Relaxed structures: Pd2Te3

One point defect at a time was put into Pd2Te3: Pd vacancy; Te-on-Pd antisite. The perfect cell has 35 atoms. Its lattice was held, and the atoms relaxed.

A neutral Pd vacancy in Pd2Te3 (R-3m), 35-atom cell, relaxed in r2SCAN:
{"group": "R3", "cell": {"a": 10.613, "c": 25.343}, "sites": [["Pd", "3a", 0, 0, 0.8878], ["Pd", "9b", 0.0471, 0.8106, 0.5545], ["Pd", "9b", 0.0474, 0.8063, 0.3515], ["Pd", "9b", 0.1405, 0.4256, 0.6852], ["Pd", "9b", 0.1423, 0.4302, 0.886], ["Te", "3a", 0, 0, 0.0704], ["Te", "3a", 0, 0, 0.2825], ["Te", "3a", 0, 0, 0.5001], ["Te", "9b", 0.0363, 0.7995, 0.1641], ["Te", "9b", 0.0421, 0.8084, 0.9551], ["Te", "9b", 0.0501, 0.803, 0.7419], ["Te", "9b", 0.1331, 0.4137, 0.2816], ["Te", "9b", 0.1419, 0.4272, 0.5007], ["Te", "9b", 0.1429, 0.4322, 0.0709]]}

A neutral Pd vacancy in Pd2Te3 (R-3m), 35-atom cell, relaxed in PBEsol:
{"group": "R3", "cell": {"a": 10.528, "c": 24.803}, "sites": [["Pd", "3a", 0, 0, 0.1733], ["Pd", "9b", 0.0467, 0.811, 0.8407], ["Pd", "9b", 0.0491, 0.8072, 0.6372], ["Pd", "9b", 0.1405, 0.4243, 0.971], ["Pd", "9b", 0.1427, 0.43, 0.1718], ["Te", "3a", 0, 0, 0.3563], ["Te", "3a", 0, 0, 0.5702], ["Te", "3a", 0, 0, 0.7851], ["Te", "9b", 0.0393, 0.8021, 0.4501], ["Te", "9b", 0.0455, 0.81, 0.2398], ["Te", "9b", 0.0479, 0.8082, 0.0268], ["Te", "9b", 0.1325, 0.4144, 0.5678], ["Te", "9b", 0.1427, 0.427, 0.7857], ["Te", "9b", 0.1443, 0.431, 0.3574]]}

A neutral Te-on-Pd antisite in Pd2Te3 (R-3m), 35-atom cell, relaxed in r2SCAN:
{"group": "R3", "cell": {"a": 10.613, "c": 25.343}, "sites": [["Pd", "3a", 0, 0, 0.8865], ["Pd", "9b", 0.0453, 0.8081, 0.3507], ["Pd", "9b", 0.0473, 0.8125, 0.5543], ["Pd", "9b", 0.1418, 0.4287, 0.6845], ["Pd", "9b", 0.1482, 0.4259, 0.8854], ["Te", "3a", 0, 0, 0.0707], ["Te", "3a", 0, 0, 0.2871], ["Te", "3a", 0, 0, 0.4988], ["Te", "3a", 0, 0, 0.689], ["Te", "9b", 0.0468, 0.8102, 0.9518], ["Te", "9b", 0.0516, 0.7897, 0.7437], ["Te", "9b", 0.0542, 0.8128, 0.167], ["Te", "9b", 0.1273, 0.4094, 0.281], ["Te", "9b", 0.1414, 0.431, 0.0709], ["Te", "9b", 0.1449, 0.4278, 0.5]]}

A neutral Te-on-Pd antisite in Pd2Te3 (R-3m), 35-atom cell, relaxed in PBEsol:
{"group": "R3", "cell": {"a": 10.528, "c": 24.803}, "sites": [["Pd", "3a", 0, 0, 0.172], ["Pd", "9b", 0.0454, 0.8074, 0.6363], ["Pd", "9b", 0.047, 0.8133, 0.8403], ["Pd", "9b", 0.1416, 0.4287, 0.9704], ["Pd", "9b", 0.1498, 0.425, 0.1708], ["Te", "3a", 0, 0, 0.3573], ["Te", "3a", 0, 0, 0.5725], ["Te", "3a", 0, 0, 0.7839], ["Te", "3a", 0, 0, 0.9739], ["Te", "9b", 0.0462, 0.8104, 0.2375], ["Te", "9b", 0.0522, 0.7894, 0.03], ["Te", "9b", 0.0573, 0.8147, 0.4525], ["Te", "9b", 0.1261, 0.4083, 0.5668], ["Te", "9b", 0.1419, 0.4314, 0.357], ["Te", "9b", 0.1452, 0.4274, 0.7852]]}
